Crystal record: Ti4BC3 (Cm)

This crystal was built from TiB (Cmcm) by replacing 75% of the B by C in an ordered pattern.

How was it computed?
Structure relaxed by r2SCAN in our DFT code. Relaxed separately: PBEsol (our DFT code).

Computing times, on virtual CPUs of a shared AMD EPYC server
Method | k-points | One run
r2SCAN (our DFT code) | 11×11×12 | 2.9 min on 1 CPU
PBEsol (our DFT code) | 11×11×12 | 2.1 min on 1 CPU
RPA@r2SCAN (VASP) | n/a | not given
One run is the wall time to compute the 8-atom cell from scratch, at fixed geometry with those k-points, plus any analysis of its bands, orbitals and charges, which differs between methods. The RPA's time for a cell covers about twenty starts of its program, on the primitive cell and several k-meshes, which count as one run.

A machine-learned potential finds that this structure, once disturbed, distorts and gains at least 43 meV per atom. The formation energy's elemental references include diamond-cubic C. The density of states is a broadened average over interpolated bands, and can be 20% or more from the value at the Fermi level itself. The k-mesh alone changes the proportions of a cell here by 36.6%, so axial ratios and single lattice constants are uncertain by about that much.

Where are the atoms?
The crystal is monoclinic (Cm). Its primitive cell in POSCAR format:
Ti4BC3
1.0
3.0996 0.0065 3.0731
-3.0996 -0.0065 3.0731
1.5413 -4.1081 0
C B Ti
3 1 4
Direct
0.3636 0.9452 0.1623
0.8048 0.3864 0.1623
0.1789 0.5711 0.7818
0.6529 0.0971 0.8965
0.1955 0.0571 0.7223
0.6929 0.5545 0.7223
0.8207 0.9293 0.2797
0.2907 0.4593 0.2727

What does the calculation predict?
Property | Method and value
Formation energy (eV/atom) | r2SCAN gives −0.632, PBEsol gives −0.634
Volume per atom (Å³) | r2SCAN gives 9.79, PBEsol gives 9.50
Density of states within 0.4 eV of E_F (states/eV per atom) | r2SCAN gives 0.34, PBEsol gives 0.33

It has no band gap in r2SCAN, and the states at the Fermi level are mainly Ti d. The machine-learned potential SevenNet-l3i5 has no result, as it relaxes the crystal to another structure.

What is known of its stability?
At 0 K, r2SCAN finds no imaginary vibration at the zone centre, though PBEsol finds it unstable against strain. The RPA's numerical error is about 5 meV per atom in a crystal with a clear gap and 15 in one without, or at times three times that, so it doesn't resolve smaller differences. In RPA@r2SCAN (VASP), at the r2SCAN geometry, this crystal's formation energy from the elements is −0.544 eV/atom.